Relaxed structures: Mn2GeMoO7

In Mn2GeMoO7, every Ge atom was replaced by Si or Ti. Each began in the structure of Mn2GeMoO7, and the atoms and the lattice relaxed within its symmetry.

Mn2TiMoO7 (Cm), held on the lattice of Mn2GeMoO7, spin-polarized, relaxed in PBEsol (Quantum ESPRESSO):
{"group": "Cm", "cell": {"a": 6.525, "b": 8.717, "c": 5.07, "beta": 102.51}, "sites": [["Mn", "4b", 0.0085, 0.1885, 0.991], ["Mo", "2a", 0.248, 0.5, 0.3975], ["O", "2a", 0.002, 0.5, 0.5011], ["O", "2a", 0.0577, 0, 0.2694], ["O", "2a", 0.4323, 0.5, 0.7284], ["O", "4b", 0.2245, 0.328, 0.2049], ["O", "4b", 0.2748, 0.1748, 0.8019], ["Ti", "2a", 0.2446, 0, 0.6081]]}
